Relaxed structures: TiSi

Biaxial strain was applied to TiSi in the (100) plane. Positive strain is tensile. The atoms and the rest of the lattice relaxed, so that the only stress is the imposed one.

TiSi (Cmmm), +1% biaxial strain in the (100) plane, relaxed in PBEsol (VASP):
{"group": "Cmmm", "cell": {"a": 3.584, "b": 4.15, "c": 3.829}, "sites": [["Si", "2d", 0, 0, 0.5], ["Ti", "2b", 0, 0.5, 0]]}

TiSi (Cmmm), +2% biaxial strain in the (100) plane, relaxed in PBEsol (VASP):
{"group": "Cmmm", "cell": {"a": 3.549, "b": 4.191, "c": 3.867}, "sites": [["Si", "2d", 0, 0, 0.5], ["Ti", "2b", 0, 0.5, 0]]}

TiSi (Cmmm), +3% biaxial strain in the (100) plane, relaxed in PBEsol (VASP):
{"group": "Cmmm", "cell": {"a": 3.514, "b": 4.232, "c": 3.904}, "sites": [["Si", "2d", 0, 0, 0.5], ["Ti", "2b", 0, 0.5, 0]]}

TiSi (Cmmm), +3% biaxial strain in the (100) plane, other dimensions held, relaxed in PBEsol (VASP):
{"group": "Cmmm", "cell": {"a": 3.621, "b": 4.232, "c": 3.904}, "sites": [["Si", "2d", 0, 0, 0.5], ["Ti", "2b", 0, 0.5, 0]]}
